Relaxed structures: Pd9AuSn2

In Pd9AuSn2, every Pd atom was replaced by Ni, Cu or Pt. Each began in the structure of Pd9AuSn2, and the atoms and the lattice relaxed within its symmetry.

Pd9AuSn2 (P4/mmm), relaxed in HSE06:
{"group": "P4/mmm", "cell": {"a": 4.011, "c": 11.821}, "sites": [["Au", "1c", 0.5, 0.5, 0], ["Pd", "1a", 0, 0, 0], ["Pd", "2e", 0, 0.5, 0.5], ["Pd", "2g", 0, 0, 0.3342], ["Pd", "4i", 0, 0.5, 0.1687], ["Sn", "2h", 0.5, 0.5, 0.3296]]}

Pd9AuSn2 (P4/mmm), relaxed in HISS:
{"group": "P4/mmm", "cell": {"a": 4.001, "c": 11.826}, "sites": [["Au", "1c", 0.5, 0.5, 0], ["Pd", "1a", 0, 0, 0], ["Pd", "2e", 0, 0.5, 0.5], ["Pd", "2g", 0, 0, 0.3346], ["Pd", "4i", 0, 0.5, 0.1695], ["Sn", "2h", 0.5, 0.5, 0.3293]]}

Cu9AuSn2 (P4/mmm), relaxed in r2SCAN:
{"group": "P4/mmm", "cell": {"a": 3.834, "c": 11.181}, "sites": [["Au", "1c", 0.5, 0.5, 0], ["Cu", "1a", 0, 0, 0], ["Cu", "2e", 0, 0.5, 0.5], ["Cu", "2g", 0, 0, 0.335], ["Cu", "4i", 0, 0.5, 0.1616], ["Sn", "2h", 0.5, 0.5, 0.3283]]}

Cu9AuSn2 (P4/mmm), relaxed in HISS:
{"group": "P4/mmm", "cell": {"a": 3.9, "c": 11.072}, "sites": [["Au", "1c", 0.5, 0.5, 0], ["Cu", "1a", 0, 0, 0], ["Cu", "2e", 0, 0.5, 0.5], ["Cu", "2g", 0, 0, 0.3346], ["Cu", "4i", 0, 0.5, 0.1618], ["Sn", "2h", 0.5, 0.5, 0.3278]]}

Pt9AuSn2 (P4/mmm), relaxed in HSE06:
{"group": "P4/mmm", "cell": {"a": 3.981, "c": 12.126}, "sites": [["Au", "1c", 0.5, 0.5, 0], ["Pt", "1a", 0, 0, 0], ["Pt", "2e", 0, 0.5, 0.5], ["Pt", "2g", 0, 0, 0.3361], ["Pt", "4i", 0, 0.5, 0.1682], ["Sn", "2h", 0.5, 0.5, 0.3282]]}

Pt9AuSn2 (P4/mmm), relaxed in HISS:
{"group": "P4/mmm", "cell": {"a": 3.968, "c": 12.075}, "sites": [["Au", "1c", 0.5, 0.5, 0], ["Pt", "1a", 0, 0, 0], ["Pt", "2e", 0, 0.5, 0.5], ["Pt", "2g", 0, 0, 0.3363], ["Pt", "4i", 0, 0.5, 0.1686], ["Sn", "2h", 0.5, 0.5, 0.328]]}

Cu9AuSn2 (P4/mmm), held on the lattice of Pd9AuSn2, relaxed in PBEsol:
{"group": "P4/mmm", "cell": {"a": 3.976, "c": 11.77}, "sites": [["Au", "1c", 0.5, 0.5, 0], ["Cu", "1a", 0, 0, 0], ["Cu", "2e", 0, 0.5, 0.5], ["Cu", "2g", 0, 0, 0.342], ["Cu", "4i", 0, 0.5, 0.1567], ["Sn", "2h", 0.5, 0.5, 0.3248]]}

Cu9AuSn2 (P4/mmm), held on the lattice of Pd9AuSn2, relaxed in r2SCAN:
{"group": "P4/mmm", "cell": {"a": 4.016, "c": 11.806}, "sites": [["Au", "1c", 0.5, 0.5, 0], ["Cu", "1a", 0, 0, 0], ["Cu", "2e", 0, 0.5, 0.5], ["Cu", "2g", 0, 0, 0.3439], ["Cu", "4i", 0, 0.5, 0.1566], ["Sn", "2h", 0.5, 0.5, 0.3249]]}

Cu9AuSn2 (P4/mmm), held on the lattice of Pd9AuSn2, relaxed in HISS:
{"group": "P4/mmm", "cell": {"a": 4.002, "c": 11.825}, "sites": [["Au", "1c", 0.5, 0.5, 0], ["Cu", "1a", 0, 0, 0], ["Cu", "2e", 0, 0.5, 0.5], ["Cu", "2g", 0, 0, 0.3353], ["Cu", "4i", 0, 0.5, 0.1591], ["Sn", "2h", 0.5, 0.5, 0.3261]]}
